Relaxed structures: PdPtNi2GeSi

In PdPtNi2GeSi, a fraction x of the Pd atoms was replaced by Co. Every composition used one cell of 12 atoms with 2 of these sites, and the atoms and the lattice relaxed.

PdPtNi2GeSi (P4mm), relaxed in LDA (VASP):
{"group": "P4mm", "cell": {"a": 3.536, "c": 6.08}, "sites": [["Ge", "1b", 0.5, 0.5, 0.7472], ["Ni", "2c", 0, 0.5, 0.9994], ["Pd", "1a", 0, 0, 0.6206], ["Pt", "1b", 0.5, 0.5, 0.3447], ["Si", "1a", 0, 0, 0.2356]]}

PdPtNi2GeSi (P4mm), relaxed in mBEEF (VASP):
{"group": "P4mm", "cell": {"a": 3.542, "c": 6.091}, "sites": [["Ge", "1b", 0.5, 0.5, 0.7469], ["Ni", "2c", 0, 0.5, 0], ["Pd", "1a", 0, 0, 0.6189], ["Pt", "1b", 0.5, 0.5, 0.344], ["Si", "1a", 0, 0, 0.2372]]}

PdPtNi2GeSi (P4mm), relaxed in HSEsol (our DFT code):
{"group": "P4mm", "cell": {"a": 3.531, "c": 6.068}, "sites": [["Ge", "1b", 0.5, 0.5, 0.7487], ["Ni", "2c", 0, 0.5, 0.9995], ["Pd", "1a", 0, 0, 0.6187], ["Pt", "1b", 0.5, 0.5, 0.3463], ["Si", "1a", 0, 0, 0.2341]]}

CoPdPt2Ni4Ge2Si2 (I4mm), relaxed in PBEsol (our DFT code):
{"group": "I4mm", "cell": {"a": 4.965, "c": 12.21}, "sites": [["Co", "2a", 0, 0, 0.8128], ["Ge", "4b", 0, 0.5, 0.371], ["Ni", "8c", 0.2484, 0.2484, 0.4987], ["Pd", "2a", 0, 0, 0.309], ["Pt", "4b", 0, 0.5, 0.1726], ["Si", "2a", 0, 0, 0.1161], ["Si", "2a", 0, 0, 0.6269]]}

CoPdPt2Ni4Ge2Si2 (I4mm), relaxed in LDA (VASP):
{"group": "I4mm", "cell": {"a": 4.934, "c": 12.148}, "sites": [["Co", "2a", 0, 0, 0.8128], ["Ge", "4b", 0, 0.5, 0.3714], ["Ni", "8c", 0.2483, 0.2483, 0.4987], ["Pd", "2a", 0, 0, 0.3089], ["Pt", "4b", 0, 0.5, 0.1725], ["Si", "2a", 0, 0, 0.1157], ["Si", "2a", 0, 0, 0.6268]]}

CoPdPt2Ni4Ge2Si2 (I4mm), relaxed in mBEEF (VASP):
{"group": "I4mm", "cell": {"a": 4.945, "c": 12.144}, "sites": [["Co", "2a", 0, 0, 0.8118], ["Ge", "4b", 0, 0.5, 0.3708], ["Ni", "8c", 0.2482, 0.2482, 0.499], ["Pd", "2a", 0, 0, 0.3088], ["Pt", "4b", 0, 0.5, 0.1723], ["Si", "2a", 0, 0, 0.1168], ["Si", "2a", 0, 0, 0.6274]]}

CoPdPt2Ni4Ge2Si2 (I4mm), relaxed in r2SCAN+rVV10 (our DFT code):
{"group": "I4mm", "cell": {"a": 4.973, "c": 12.185}, "sites": [["Co", "2a", 0, 0, 0.8124], ["Ge", "4b", 0, 0.5, 0.3713], ["Ni", "8c", 0.2483, 0.2483, 0.4988], ["Pd", "2a", 0, 0, 0.3088], ["Pt", "4b", 0, 0.5, 0.1726], ["Si", "2a", 0, 0, 0.1157], ["Si", "2a", 0, 0, 0.627]]}

CoPdPt2Ni4Ge2Si2 (I4mm), relaxed in HSEsol (our DFT code):
{"group": "I4mm", "cell": {"a": 4.914, "c": 12.157}, "sites": [["Co", "2a", 0, 0, 0.8097], ["Ge", "4b", 0, 0.5, 0.3721], ["Ni", "8c", 0.2479, 0.2479, 0.4992], ["Pd", "2a", 0, 0, 0.3078], ["Pt", "4b", 0, 0.5, 0.1736], ["Si", "2a", 0, 0, 0.1145], ["Si", "2a", 0, 0, 0.6267]]}

CoPdPt2Ni4Ge2Si2 (I4mm), relaxed in HSE06 (our DFT code):
{"group": "I4mm", "cell": {"a": 4.957, "c": 12.253}, "sites": [["Co", "2a", 0, 0, 0.809], ["Ge", "4b", 0, 0.5, 0.372], ["Ni", "8c", 0.2479, 0.2479, 0.4995], ["Pd", "2a", 0, 0, 0.3074], ["Pt", "4b", 0, 0.5, 0.1736], ["Si", "2a", 0, 0, 0.1146], ["Si", "2a", 0, 0, 0.6269]]}

CoPtNi2GeSi (P4mm), relaxed in r2SCAN (our DFT code):
{"group": "P4mm", "cell": {"a": 3.488, "c": 6.07}, "sites": [["Co", "1b", 0.5, 0.5, 0.6223], ["Ge", "1a", 0, 0, 0.7386], ["Ni", "2c", 0, 0.5, 0.9956], ["Pt", "1a", 0, 0, 0.3453], ["Si", "1b", 0.5, 0.5, 0.2495]]}

CoPtNi2GeSi (P4mm), relaxed in PBEsol (our DFT code):
{"group": "P4mm", "cell": {"a": 3.471, "c": 6.074}, "sites": [["Co", "1b", 0.5, 0.5, 0.623], ["Ge", "1a", 0, 0, 0.7382], ["Ni", "2c", 0, 0.5, 0.9954], ["Pt", "1a", 0, 0, 0.3454], ["Si", "1b", 0.5, 0.5, 0.2495]]}

CoPtNi2GeSi (P4mm), relaxed in LDA (VASP):
{"group": "P4mm", "cell": {"a": 3.449, "c": 6.043}, "sites": [["Co", "1a", 0, 0, 0.6229], ["Ge", "1b", 0.5, 0.5, 0.7387], ["Ni", "2c", 0, 0.5, 0.9956], ["Pt", "1b", 0.5, 0.5, 0.3453], ["Si", "1a", 0, 0, 0.2489]]}

CoPtNi2GeSi (P4mm), relaxed in mBEEF (VASP):
{"group": "P4mm", "cell": {"a": 3.456, "c": 6.037}, "sites": [["Co", "1a", 0, 0, 0.6221], ["Ge", "1b", 0.5, 0.5, 0.7372], ["Ni", "2c", 0, 0.5, 0.9957], ["Pt", "1b", 0.5, 0.5, 0.3452], ["Si", "1a", 0, 0, 0.2509]]}

CoPtNi2GeSi (P4mm), relaxed in HSEsol (our DFT code):
{"group": "P4mm", "cell": {"a": 3.435, "c": 6.038}, "sites": [["Co", "1a", 0, 0, 0.6177], ["Ge", "1b", 0.5, 0.5, 0.7396], ["Ni", "2c", 0, 0.5, 0.9967], ["Pt", "1b", 0.5, 0.5, 0.3473], ["Si", "1a", 0, 0, 0.2488]]}

CoPtNi2GeSi (P4mm), relaxed in HSE06 (our DFT code):
{"group": "P4mm", "cell": {"a": 3.465, "c": 6.085}, "sites": [["Co", "1b", 0.5, 0.5, 0.6165], ["Ge", "1a", 0, 0, 0.7395], ["Ni", "2c", 0, 0.5, 0.9973], ["Pt", "1a", 0, 0, 0.3473], ["Si", "1b", 0.5, 0.5, 0.2491]]}
